Relaxed structures: Sr2ScSbO6

One point defect at a time was put into Sr2ScSbO6: Sr vacancy; Sb-on-Sr antisite. The perfect cell has 30 atoms. Its lattice was held, and the atoms relaxed.

Sr2ScSbO6 (I4/m), relaxed in r2SCAN:
{"group": "I4/m", "cell": {"a": 5.662, "c": 8.126}, "sites": [["O", "4e", 0, 0, 0.2562], ["O", "8h", 0.2002, 0.2862, 0.5], ["Sb", "2b", 0, 0, 0.5], ["Sc", "2a", 0, 0, 0], ["Sr", "4d", 0, 0.5, 0.25]]}

Sr2ScSbO6 (I4/m), relaxed in PBEsol:
{"group": "I4/m", "cell": {"a": 5.641, "c": 8.115}, "sites": [["O", "4e", 0, 0, 0.2551], ["O", "8h", 0.197, 0.2915, 0.5], ["Sb", "2b", 0, 0, 0.5], ["Sc", "2a", 0, 0, 0], ["Sr", "4d", 0, 0.5, 0.25]]}

Sr2ScSbO6 (I4/m), relaxed in r2SCAN+D3(BJ):
{"group": "I4/m", "cell": {"a": 5.642, "c": 8.104}, "sites": [["O", "4e", 0, 0, 0.2561], ["O", "8h", 0.1997, 0.2871, 0.5], ["Sb", "2b", 0, 0, 0.5], ["Sc", "2a", 0, 0, 0], ["Sr", "4d", 0, 0.5, 0.25]]}

A neutral Sr vacancy in Sr2ScSbO6 (I4/m), 30-atom cell, spin-polarized, relaxed in r2SCAN:
{"group": "I-4", "cell": {"a": 5.662, "c": 24.378}, "sites": [["O", "4e", 0, 0, 0.081], ["O", "4e", 0, 0, 0.2528], ["O", "4e", 0, 0, 0.4149], ["O", "8g", 0.2, 0.2866, 0.9997], ["O", "8g", 0.2147, 0.2724, 0.3359], ["O", "8g", 0.2294, 0.2583, 0.6616], ["Sb", "2a", 0, 0, 0], ["Sb", "4e", 0, 0, 0.3326], ["Sc", "2b", 0, 0, 0.5], ["Sc", "4e", 0, 0, 0.1697], ["Sr", "2c", 0, 0.5, 0.25], ["Sr", "4f", 0, 0.5, 0.0838], ["Sr", "4f", 0, 0.5, 0.5859]]}

A neutral Sr vacancy in Sr2ScSbO6 (I4/m), 30-atom cell, spin-polarized, relaxed in PBEsol (doubtful):
{"group": "I-4", "cell": {"a": 5.641, "c": 24.344}, "sites": [["O", "4f", 0, 0.5, 0.0024], ["O", "4f", 0, 0.5, 0.1654], ["O", "4f", 0, 0.5, 0.6687], ["O", "8g", 0.197, 0.7917, 0.7496], ["O", "8g", 0.2114, 0.7779, 0.0858], ["O", "8g", 0.2269, 0.7632, 0.4107], ["Sb", "2d", 0, 0.5, 0.75], ["Sb", "4f", 0, 0.5, 0.0825], ["Sc", "2c", 0, 0.5, 0.25], ["Sc", "4f", 0, 0.5, 0.5801], ["Sr", "2a", 0, 0, 0], ["Sr", "4e", 0, 0, 0.1656], ["Sr", "4e", 0, 0, 0.3358]]}

A neutral Sr vacancy in Sr2ScSbO6 (I4/m), 30-atom cell, spin-polarized, relaxed in r2SCAN+D3(BJ):
{"group": "I-4", "cell": {"a": 5.642, "c": 24.313}, "sites": [["O", "4e", 0, 0, 0.0811], ["O", "4e", 0, 0, 0.2527], ["O", "4e", 0, 0, 0.4149], ["O", "8g", 0.1993, 0.2876, 0.9997], ["O", "8g", 0.2136, 0.2738, 0.3358], ["O", "8g", 0.2281, 0.26, 0.6617], ["Sb", "2a", 0, 0, 0], ["Sb", "4e", 0, 0, 0.3326], ["Sc", "2b", 0, 0, 0.5], ["Sc", "4e", 0, 0, 0.1696], ["Sr", "2c", 0, 0.5, 0.25], ["Sr", "4f", 0, 0.5, 0.0838], ["Sr", "4f", 0, 0.5, 0.5859]]}

A neutral Sb-on-Sr antisite in Sr2ScSbO6 (I4/m), 30-atom cell, spin-polarized, relaxed in r2SCAN:
30
Lattice="0 5.6621 0 5.6621 0 0 -2.831 -2.831 -12.1891" pbc="T T T"
Sb 0 0.002 -12.178
O -1.058 1.672 -12.18
O 1.668 1.126 -11.991
O -0.067 -0.2 -10.222
Sb 2.789 0.474 -10.16
Sr -0.006 2.886 -10.152
O 2.758 2.631 -10.08
O -1.791 1.162 -8.253
Sc 0.004 -0.012 -8.156
O -1.273 -1.727 -8.055
O 1.113 1.739 -8.068
Sb 2.774 2.837 -8.042
O 1.576 -1.305 -7.846
Sr 2.803 0.025 -6.061
O 2.896 2.621 -6.096
Sr -0.041 2.843 -6.058
O -0.069 0.176 -6.038
O 1.17 4.1 -4.166
O 4.059 4.495 -4.186
Sb -0.027 0.01 -4.067
Sc 2.828 2.845 -4.028
O 1.547 1.196 -3.924
O 4.467 1.584 -3.908
O -0.076 -0.204 -2.087
Sr 2.839 0.02 -2.044
Sr -0.02 2.871 -2.042
O 2.956 3.042 -1.961
O 1.312 1.616 -0.286
Sc 0.029 0.072 -0.066
O 4.014 1.232 -0.096

A neutral Sb-on-Sr antisite in Sr2ScSbO6 (I4/m), 30-atom cell, spin-polarized, relaxed in PBEsol:
30
Lattice="0 5.6412 0 5.6412 0 0 -2.8206 -2.8206 -12.1718" pbc="T T T"
Sb -0.003 0.009 -12.163
O 1.699 1.091 -12.008
O -0.084 -0.116 -10.191
Sb 2.789 0.413 -10.138
O 2.751 2.587 -10.08
Sr -0.002 2.871 -10.141
O -1.82 1.105 -8.23
O -1.229 -1.746 -8.076
Sc 0.015 -0.006 -8.141
O 1.078 1.755 -8.054
Sb 2.769 2.82 -8.036
O 1.593 -1.274 -7.824
O 2.904 2.613 -6.081
Sr -0.043 2.837 -6.055
Sr 2.793 0.035 -6.044
O -0.075 0.175 -6.039
O 1.14 4.052 -4.156
O 4.004 4.512 -4.171
Sb -0.027 0.015 -4.061
Sc 2.819 2.838 -4.025
O 1.581 1.169 -3.926
O 4.481 1.624 -3.909
O -0.089 -0.192 -2.075
Sr 2.832 0.024 -2.036
Sr -0.017 2.872 -2.041
O 2.944 3.019 -1.97
O 1.275 1.627 -0.275
Sc 0.024 0.06 -0.058
O 3.971 1.196 -0.055
O 1.776 4.518 -0.007

A neutral Sb-on-Sr antisite in Sr2ScSbO6 (I4/m), 30-atom cell, spin-polarized, relaxed in r2SCAN+D3(BJ):
30
Lattice="0 5.6418 0 5.6418 0 0 -2.8209 -2.8209 -12.1563" pbc="T T T"
Sb 0 0.002 -12.145
O -1.054 1.67 -12.147
O 1.666 1.118 -11.962
O -0.067 -0.195 -10.192
Sb 2.781 0.461 -10.133
O 2.75 2.622 -10.055
Sr -0.006 2.873 -10.125
O -1.787 1.152 -8.231
Sc 0.004 -0.012 -8.133
O -1.263 -1.722 -8.037
O 1.105 1.737 -8.047
Sb 2.765 2.827 -8.022
O 1.574 -1.295 -7.826
O 2.888 2.613 -6.08
Sr 2.792 0.026 -6.044
O -0.071 0.175 -6.024
Sr -0.041 2.834 -6.042
O 1.163 4.082 -4.155
O 4.038 4.484 -4.173
Sb -0.027 0.011 -4.056
Sc 2.818 2.835 -4.017
O 1.547 1.19 -3.916
O 4.455 1.586 -3.898
O -0.075 -0.201 -2.08
Sr 2.828 0.021 -2.038
Sr -0.018 2.861 -2.036
O 2.943 3.029 -1.957
O 1.302 1.613 -0.283
Sc 0.028 0.07 -0.062
O 3.995 1.223 -0.091
